Computed properties of VMnIn2 (F-43m)

VMnIn2 was derived from VMnAl2 (F-43m) by replacing Al by In.

We optimised the atoms and lattice with plane-wave r2SCAN in our DFT code, keeping the symmetry. For comparison we relaxed it with the hybrid HSE06 (our DFT code) and the machine-learned potential MACE-MPA-0.

Computing times, on virtual CPUs of a shared AMD EPYC server
Method | k-points | One run
r2SCAN (our DFT code) | 11×11×11 | 81 s on 1 CPU
r2SCAN (VASP) | 11×11×11 | not given
r2SCAN+SOC (VASP) | 11×11×11 | not given
rSCAN (VASP) | 11×11×11 | not given
HISS (our DFT code) | 10×10×10 | 2.9 min on 16 CPUs
HSE06 (our DFT code) | 10×10×10 | 2.4 min on 16 CPUs
MACE-MPA-0 | n/a | 1 s on 1 CPU
PBEsol+DMFT (w2dynamics) | 16×16×16 | not given
One run is the wall time to compute the 4-atom cell from scratch, at fixed geometry with those k-points, plus any analysis of its bands, orbitals and charges, which differs between methods. DMFT's k-points and times are for primitive cells, which can have fewer atoms, and one run covers its bands and all the iterations of its loop.

A machine-learned potential finds that this structure, once disturbed, distorts and gains at least 173 meV per atom. r2SCAN tends to overstate a metal's moments. The formation energy's elemental references include antiferromagnetic fcc Mn. HSE06 tends to make a metal's bands too wide and its moments too large, so a GGA is often nearer to measurement. The density of states is a broadened average over interpolated bands, and can be 20% or more from the value at the Fermi level itself. Bulk VMnIn2 was computed with parallel spins. At its relaxed geometry under PBEsol, one antiparallel start ends about 165 meV per magnetic atom higher, and no other order was tried. That test may not hold for r2SCAN, which finds much larger moments.

The crystal is cubic (F-43m). Its primitive cell in POSCAR format:
VMnIn2
1.0
-2.409 3.4068 2.409
0 0 4.818
2.409 3.4068 2.409
In V Mn
2 1 1
Direct
0.5 0.5 0.5
0.25 0.25 0.25
0 0 0
0.75 0.75 0.75

At 0 K, r2SCAN finds no imaginary vibration at the zone centre, though PBEsol in our DFT code finds it unstable against strain. In r2SCAN it is unstable against its elements.

Property | r2SCAN | HSE06 | MACE-MPA-0
Formation energy (eV/atom) | 0.407 | 0.283 | 0.411
Spin moment per atom (μB) | 1.84 | 2.13 | n/a
Volume per atom (Å³) | 19.77 | 21.02 | 17.90
Density of states at E_F (states/eV per atom) | 0.96 | 0.71 | n/a

It has no band gap in r2SCAN, and the states at the Fermi level are mainly V d and Mn d. It has none in HISS or HSE06 either. All-electron PBEsol in the program FLEUR disagrees on the density of states at E_F, giving 1.70 states/eV per atom. Dynamical mean-field theory (PBEsol+DMFT in w2dynamics; U = 6 eV and J = 0.76 eV on Mn d; U = 4.9 eV and J = 0.64 eV on V d) describes the paramagnet at 600 K. Such results depend on U and J. The paramagnet is a bad metal, in which d electrons of V scatter too strongly to form quasiparticles, so it has no mass enhancement. It has unscreened d moments of up to 3.6 μB.